Relaxed structures: Nb2CP

One point defect at a time was put into Nb2CP: C vacancy; P vacancy; Nb vacancy. The perfect cell has 32 atoms. Its lattice was held, and the atoms relaxed.

A neutral C vacancy in Nb2CP (P63/mmc), 32-atom cell, relaxed in r2SCAN (VASP):
{"group": "P-3m1", "cell": {"a": 6.608, "c": 11.542}, "sites": [["C", "1a", 0, 0, 0], ["C", "3e", 0, 0.5, 0], ["C", "3f", 0, 0.5, 0.5], ["Nb", "2d", "1/3", "2/3", 0.6006], ["Nb", "2d", "1/3", "2/3", 0.9005], ["Nb", "6i", 0.167, 0.334, 0.0998], ["Nb", "6i", 0.1697, 0.3394, 0.3965], ["P", "2d", "1/3", "2/3", 0.2539], ["P", "6i", 0.1649, 0.3299, 0.7493]]}

A neutral C vacancy in Nb2CP (P63/mmc), 32-atom cell, relaxed in PBEsol (Quantum ESPRESSO):
{"group": "P-3m1", "cell": {"a": 6.528, "c": 11.535}, "sites": [["C", "1a", 0, 0, 0], ["C", "3e", 0, 0.5, 0], ["C", "3f", 0, 0.5, 0.5], ["Nb", "2d", "1/3", "2/3", 0.6006], ["Nb", "2d", "1/3", "2/3", 0.9001], ["Nb", "6i", 0.167, 0.334, 0.0998], ["Nb", "6i", 0.1696, 0.3393, 0.3969], ["P", "2d", "1/3", "2/3", 0.2537], ["P", "6i", 0.1648, 0.3297, 0.7493]]}

A neutral P vacancy in Nb2CP (P63/mmc), 32-atom cell, relaxed in r2SCAN (VASP):
{"group": "P-6m2", "cell": {"a": 6.608, "c": 11.542}, "sites": [["C", "2i", "2/3", "1/3", 0.2479], ["C", "6n", 0.1649, 0.3299, 0.2476], ["Nb", "2g", 0, 0, 0.3482], ["Nb", "2h", "1/3", "2/3", 0.1505], ["Nb", "6n", 0.0004, 0.5002, 0.3512], ["Nb", "6n", 0.3424, 0.1712, 0.1506], ["P", "1d", "1/3", "2/3", 0.5], ["P", "3j", 0.5008, 0.0015, 0], ["P", "3k", 0.3329, 0.1664, 0.5]]}

A neutral P vacancy in Nb2CP (P63/mmc), 32-atom cell, relaxed in PBEsol (Quantum ESPRESSO):
{"group": "P-6m2", "cell": {"a": 6.528, "c": 11.535}, "sites": [["C", "2i", "2/3", "1/3", 0.2476], ["C", "6n", 0.1652, 0.3305, 0.248], ["Nb", "2g", 0, 0, 0.3486], ["Nb", "2h", "1/3", "2/3", 0.15], ["Nb", "6n", 0.0002, 0.5001, 0.351], ["Nb", "6n", 0.3408, 0.1704, 0.1503], ["P", "1d", "1/3", "2/3", 0.5], ["P", "3j", 0.5012, 0.0025, 0], ["P", "3k", 0.3333, 0.1667, 0.5]]}

A neutral Nb vacancy in Nb2CP (P63/mmc), 32-atom cell, relaxed in r2SCAN (VASP):
{"group": "P3m1", "cell": {"a": 6.608, "c": 11.542}, "sites": [["C", "1b", "1/3", "2/3", 0.4974], ["C", "1b", "1/3", "2/3", 0.9996], ["C", "3d", 0.3326, 0.1663, 0.0006], ["C", "3d", 0.3337, 0.1668, 0.4982], ["Nb", "1a", 0, 0, 0.1021], ["Nb", "1c", "2/3", "1/3", 0.6073], ["Nb", "1c", "2/3", "1/3", 0.9012], ["Nb", "3d", 0.0069, 0.5035, 0.102], ["Nb", "3d", 0.1611, 0.3221, 0.5965], ["Nb", "3d", 0.1682, 0.3363, 0.8994], ["Nb", "3d", 0.5035, 0.007, 0.4023], ["P", "1a", 0, 0, 0.7485], ["P", "1c", "2/3", "1/3", 0.2504], ["P", "3d", 0.0019, 0.501, 0.7491], ["P", "3d", 0.1636, 0.3272, 0.2497]]}

A neutral Nb vacancy in Nb2CP (P63/mmc), 32-atom cell, relaxed in PBEsol (Quantum ESPRESSO):
{"group": "P3m1", "cell": {"a": 6.528, "c": 11.535}, "sites": [["C", "1b", "1/3", "2/3", 0.0001], ["C", "1b", "1/3", "2/3", 0.4976], ["C", "3d", 0.3315, 0.1657, 0.4973], ["C", "3d", 0.3329, 0.1665, 0.0008], ["Nb", "1a", 0, 0, 0.1013], ["Nb", "1c", "2/3", "1/3", 0.6058], ["Nb", "1c", "2/3", "1/3", 0.9008], ["Nb", "3d", 0.0052, 0.5026, 0.1019], ["Nb", "3d", 0.1621, 0.3243, 0.5967], ["Nb", "3d", 0.1676, 0.3352, 0.8996], ["Nb", "3d", 0.5029, 0.0057, 0.4017], ["P", "1a", 0, 0, 0.7487], ["P", "1c", "2/3", "1/3", 0.2503], ["P", "3d", 0.0018, 0.5009, 0.7491], ["P", "3d", 0.162, 0.3241, 0.2511]]}
